Relaxed structures: C24H16S2

Hydrostatic pressure was applied to C24H16S2. The atoms and the lattice relaxed at each pressure.

C24H16S2 (P21), at 1 GPa, relaxed in rVV10:
{"group": "P2_1", "cell": {"a": 10.409, "b": 7.281, "c": 11.274, "beta": 112.32}, "sites": [["C", "2a", 0.0014, 0.3446, 0.8191], ["C", "2a", 0.0988, 0.784, 0.1373], ["C", "2a", 0.1174, 0.4201, 0.3734], ["C", "2a", 0.1391, 0.263, 0.0317], ["C", "2a", 0.1403, 0.3349, 0.9128], ["C", "2a", 0.2227, 0.7603, 0.6623], ["C", "2a", 0.2384, 0.7967, 0.2286], ["C", "2a", 0.2406, 0.8775, 0.3461], ["C", "2a", 0.2539, 0.3662, 0.476], ["C", "2a", 0.2567, 0.2803, 0.5905], ["C", "2a", 0.2599, 0.2366, 0.1376], ["C", "2a", 0.2661, 0.388, 0.9069], ["C", "2a", 0.3556, 0.8716, 0.8887], ["C", "2a", 0.3571, 0.7924, 0.7735], ["C", "2a", 0.3622, 0.7472, 0.2174], ["C", "2a", 0.364, 0.911, 0.4476], ["C", "2a", 0.3788, 0.4048, 0.4641], ["C", "2a", 0.3804, 0.2381, 0.6892], ["C", "2a", 0.3889, 0.2829, 0.1304], ["C", "2a", 0.3914, 0.3612, 0.0138], ["C", "2a", 0.4775, 0.9062, 0.9912], ["C", "2a", 0.4831, 0.7504, 0.7656], ["C", "2a", 0.4902, 0.7815, 0.3196], ["C", "2a", 0.4915, 0.8655, 0.436], ["H", "2a", 0.0311, 0.3544, 0.3897], ["H", "2a", 0.1014, 0.5695, 0.3732], ["H", "2a", 0.1112, 0.3831, 0.2769], ["H", "2a", 0.1478, 0.6862, 0.6921], ["H", "2a", 0.1582, 0.2488, 0.5998], ["H", "2a", 0.174, 0.8923, 0.6218], ["H", "2a", 0.2382, 0.6821, 0.5859], ["H", "2a", 0.256, 0.9055, 0.8948], ["H", "2a", 0.2586, 0.1806, 0.2268], ["H", "2a", 0.2696, 0.4472, 0.8196], ["H", "2a", 0.3616, 0.6843, 0.1294], ["H", "2a", 0.3659, 0.9748, 0.5355], ["H", "2a", 0.3786, 0.4702, 0.3769], ["H", "2a", 0.3812, 0.1722, 0.7761], ["H", "2a", 0.4753, 0.9669, 0.0786], ["H", "2a", 0.4858, 0.689, 0.6783], ["S", "2a", 0.0304, 0.7173, 0.9768], ["S", "2a", 0.071, 0.9295, 0.3385]]}
